Computed properties of CaCu3AuAl8 (C2/m)

This crystal was modelled from CaCu4Al8 (I4/mmm) by replacing 25% of the Cu by Au in an ordered pattern.

VASP relaxed the cell in r2SCAN, with PBE PAW potentials (Al, Ca_sv, Cu, Au), a 500 eV cutoff, Gaussian smearing of 0.1 eV. A copy was also relaxed with the machine-learned potential MACE-MPA-0.

Computing times, on virtual CPUs of a shared Intel Xeon server
Method | k-points | One run
r2SCAN (VASP) | 7×7×7 | 5.4 min on 16 CPUs
MACE-MPA-0 | n/a | under 1 s on 1 CPU
One run is the wall time to compute the 13-atom cell from scratch, at fixed geometry with those k-points, plus any analysis of its bands, orbitals and charges, which differs between methods.

The density of states is a broadened average over interpolated bands, and can be 20% or more from the value at the Fermi level itself.

The crystal is monoclinic (C2/m). Its primitive cell in extended XYZ format, in Å:
13
Lattice="-4.4459 4.4321 2.597 4.4321 -4.4459 2.597 4.4227 4.4227 -2.6207" pbc="T T T"
Al -1.347 4.385 2.549
Al 5.756 0.024 0.024
Al 4.385 -1.347 2.549
Al 0.024 5.756 0.024
Al 2.466 4.455 -0.054
Al 1.943 -0.046 2.627
Al 4.455 2.466 -0.054
Al -0.046 1.943 2.627
Ca 0 0 0
Au 2.204 2.204 1.287
Cu -2.223 2.216 1.299
Cu 2.211 2.211 -1.31
Cu 2.216 -2.223 1.299

Method | Formation energy (eV/atom) | Volume per atom (Å³) | Bulk modulus (GPa) | Density of states within 0.4 eV of E_F (states/eV per atom)
r2SCAN | −0.309 | 15.66 | n/a | 0.22
MACE-MPA-0 | −0.278 | 16.10 | 101 | n/a

It has no band gap in r2SCAN.

At 0 K, MACE-MPA-0 finds no imaginary vibration at the zone centre.